Relaxed structures: Cd2SeTe

One point defect at a time was put into Cd2SeTe: Se vacancy; Te-on-Se antisite; Cd-on-Te antisite. The perfect cell has 32 atoms. Its lattice was held, and the atoms relaxed.

A neutral Se vacancy in Cd2SeTe (P-4m2), 32-atom cell, relaxed in PBE (GPAW):
31
Lattice="9.0504 0 6.3737 0 9.0504 6.3737 -9.0504 0 6.3737" pbc="T T T"
Te -4.455 0.087 3.219
Cd -2.209 4.535 4.836
Cd 2.38 4.419 4.869
Cd -2.199 0.06 4.997
Se 6.649 2.269 6.297
Se 2.215 2.213 6.369
Se -2.251 2.342 6.407
Se 2.271 6.647 6.441
Cd -4.948 2.613 7.319
Cd -0.022 2.39 7.92
Cd 4.421 2.378 7.869
Cd -0.035 6.664 7.924
Cd 8.434 2.263 8.197
Te -4.555 0.29 9.327
Te -0.055 0.015 9.541
Te -4.45 4.518 9.521
Te 4.521 4.598 9.59
Te 0.017 8.994 9.571
Te 0.292 4.494 9.784
Cd -6.785 8.432 10.915
Cd -2.16 4.575 11.171
Cd 2.393 9.027 11.191
Cd 6.665 9.014 11.187
Cd 2.613 4.103 11.789
Se -2.249 6.799 12.743
Se 2.344 6.798 12.705
Se 6.792 6.79 12.742
Cd 0.062 6.849 14.115
Cd 4.537 6.839 14.276
Cd -4.473 6.889 14.315
Te 0.089 4.593 15.892

A neutral Te-on-Se antisite in Cd2SeTe (P-4m2), 32-atom cell, relaxed in PBE (GPAW):
{"group": "I-42m", "cell": {"a": 12.799, "c": 12.747}, "sites": [["Cd", "8i", 0.1238, 0.1238, 0.6173], ["Cd", "8i", 0.1312, 0.1312, 0.122], ["Cd", "16j", 0.1242, 0.375, 0.8842], ["Se", "2b", 0, 0, 0.5], ["Se", "4c", 0, 0.5, 0], ["Se", "8i", 0.2478, 0.2478, 0.4997], ["Te", "2a", 0, 0, 0], ["Te", "16j", 0.0003, 0.2518, 0.7485]]}

A neutral Cd-on-Te antisite in Cd2SeTe (P-4m2), 32-atom cell, relaxed in PBE (GPAW):
{"group": "I-42m", "cell": {"a": 12.799, "c": 12.747}, "sites": [["Cd", "2b", 0, 0, 0.5], ["Cd", "8i", 0.0955, 0.0955, 0.674], ["Cd", "8i", 0.1384, 0.1384, 0.1148], ["Cd", "16j", 0.1202, 0.3654, 0.3709], ["Se", "16j", 0.0034, 0.2541, 0.2326], ["Te", "2a", 0, 0, 0], ["Te", "4c", 0, 0.5, 0], ["Te", "8i", 0.2228, 0.2228, 0.5072]]}
